Relaxed structures: HfNbTi2O8

Shear strain was applied to HfNbTi2O8 between [100] and [010]. The strain is the decrease of the right angle between them, in hundredths of a radian. Indices refer to the conventional cell of the ordered crystal (Pm). Only the atoms relaxed in the strained cells.

HfNbTi2O8 (Pm), +1.2% shear strain between [100] and [010], spin-polarized, relaxed in PBE (VASP):
12
Lattice="4.7513 0.0285 -0.0003 0.0184 3.068 0 -0.0877 -0.0005 9.5131" pbc="T T T"
Ti 4.754 1.54 0.069
O 3.834 0.029 0.966
O 1.477 1.549 1.455
Ti 2.379 3.079 2.271
O 3.307 1.554 3.28
O 0.957 3.068 3.771
Nb 4.696 1.568 4.661
O 3.757 0.034 5.655
O 1.346 1.551 6.175
Hf 2.277 0.016 7.213
O 3.275 1.547 8.131
O 0.828 3.068 8.672

HfNbTi2O8 (Pm), +2.4% shear strain between [100] and [010], spin-polarized, relaxed in PBE (VASP):
12
Lattice="4.7513 0.057 -0.0003 0.0368 3.068 0 -0.0877 -0.001 9.5131" pbc="T T T"
Ti 4.762 1.549 0.07
O 3.832 0.055 0.965
O 1.484 1.564 1.456
Ti 2.36 0.029 2.271
O 3.317 1.572 3.28
O 0.977 3.067 3.771
Nb 4.706 1.604 4.661
O 3.757 0.067 5.655
O 1.355 1.568 6.175
Hf 2.278 0.031 7.213
O 3.285 1.56 8.131
O 0.848 3.068 8.672

HfNbTi2O8 (Pm), +3.6% shear strain between [100] and [010], spin-polarized, relaxed in PBE (VASP):
12
Lattice="4.7513 0.0855 -0.0003 0.0552 3.068 0 -0.0877 -0.0016 9.5131" pbc="T T T"
Ti 4.77 1.556 0.072
O 3.83 0.082 0.965
O 1.489 1.579 1.455
Ti 2.359 0.046 2.272
O 3.328 1.59 3.28
O 0.997 3.067 3.771
Nb 4.716 1.64 4.66
O 3.757 0.101 5.655
O 1.364 1.584 6.175
Hf 2.279 0.046 7.212
O 3.295 1.572 8.131
O 0.868 3.067 8.671
